Crystal record: NbMoN2I2 (P-6m2)

The starting structure is that of MoSe2 (P6_3/mmc), with half of the Mo replaced by Nb and Se replaced by equal parts of N and I in one ordered arrangement.

Structure relaxed by PBE+D3(BJ) in the program VASP.

Computing times, on virtual CPUs of a shared server
Method | k-points | One run
PBE+D3(BJ) (VASP) | 13×13×3 | 1.7 min on 1 CPU
r2SCAN+rVV10 (VASP) | 13×13×3 | 5.6 min on 1 CPU
One run is the wall time to compute the 6-atom cell from scratch, at fixed geometry with those k-points, plus any analysis of its bands, orbitals and charges, which differs between methods.

A machine-learned potential finds that this structure, once disturbed, distorts and gains at least 298 meV per atom. The density of states is a broadened average over interpolated bands, and can be 20% or more from the value at the Fermi level itself. The formation energy's elemental references include the I2 molecule.

Formation energy (eV/atom): PBE+D3(BJ) gives 0.088
Volume per atom (Å³): PBE+D3(BJ) gives 16.95
Density of states at E_F (states/eV per atom): PBE+D3(BJ) gives 0.70

It has no band gap in PBE+D3(BJ), and the states at the Fermi level are mainly Mo d and Nb d.

In PBE+D3(BJ) it is unstable against its elements.

The crystal is hexagonal (P-6m2). Its primitive cell in fractional coordinates:
a, b, c = 3.225, 3.225, 11.288 Å; α, β, γ = 90°, 90°, 120°
N 0.6667 0.3333 0.0947
N 0.6667 0.3333 0.9053
Nb 0.3333 0.6667 0
Mo 0.6667 0.3333 0.5
I 0.3333 0.6667 0.6818
I 0.3333 0.6667 0.3182